Computed properties of RhIr2Al (P4/mmm)

RhIr2Al was derived from RuIr2Al (P4/mmm; itself made from IrAl by substitution) by replacing Ru by Rh.

The geometry is from PBEsol (VASP, 450 eV cutoff) under symmetry constraints. Values from the machine-learned potential PET-OMat-S follow a separate relaxation.

Computing times, on virtual CPUs of a shared server
Method | k-points | One run
PBEsol (VASP) | 14×14×6 | 44 s on 1 CPU
r2SCAN (VASP) | 14×14×6 | 2.4 min on 1 CPU
PET-OMat-S | n/a | under 1 s on 1 CPU
One run is the wall time to compute the 4-atom cell from scratch, at fixed geometry with those k-points, plus any analysis of its bands, orbitals and charges, which differs between methods.

The plasma energy is the unscreened one, from the bands' slopes on the Fermi surface, which was sampled on a fine grid of its own, and not on the k-mesh. It is not the plasmon's energy, which is shifted by transitions between bands. Among metals that have been measured, Drude fits to optical data mostly come within 10% of such values for simple and noble metals. They are up to about 40% lower for transition metals and their compounds, and lower still for strongly correlated ones. The mean over directions is a root mean square. Spin-orbit coupling can matter with Ir: in tests on metals with 5d elements, it lowered the plasma energy by 5% typically and 17% at most. The product ρλ of resistivity and mean free path follows from the Fermi surface alone, which was sampled on a fine grid of its own, and not on the k-mesh. It assumes one mean free path λ for all electrons, and gives neither ρ nor λ by itself. The smaller it is, the less resistivity a thin film's or wire's surfaces add. As a guide to real films it is rough: among metals that have been measured, fits to resistivity against thickness match it for some, and are larger for most, at times tenfold. The mean over directions is a harmonic one, and can be far from the value in any one direction: here the values in the basal plane and along c differ by a factor of up to 1.6. Spin-orbit coupling can matter with Ir: in tests on W and Pt, it raised ρλ by 10 to 25%.

The crystal is tetragonal (P4/mmm). Its primitive cell in extended XYZ format, in Å:
4
Lattice="2.7442 0 0 0 2.7442 0 0 0 7.3017" pbc="T T T"
Al 0 0 0
Rh 0 0 3.651
Ir 1.372 1.372 1.779
Ir 1.372 1.372 5.523

At 0 K, PBEsol finds no imaginary vibration at the zone centre.

Method | Formation energy (eV/atom) | Volume per atom (Å³) | Drude plasma energy (mean over directions), in eV | Resistivity times mean free path, ρλ (mean over directions), in 10⁻¹⁶ Ω m²
PBEsol | −0.345 | 13.75 | 6.68 | 5.63
PET-OMat-S | −0.354 | 14.14 | n/a | n/a

It has no band gap in PBEsol, and the states at the Fermi level are mainly Ir d and Rh d.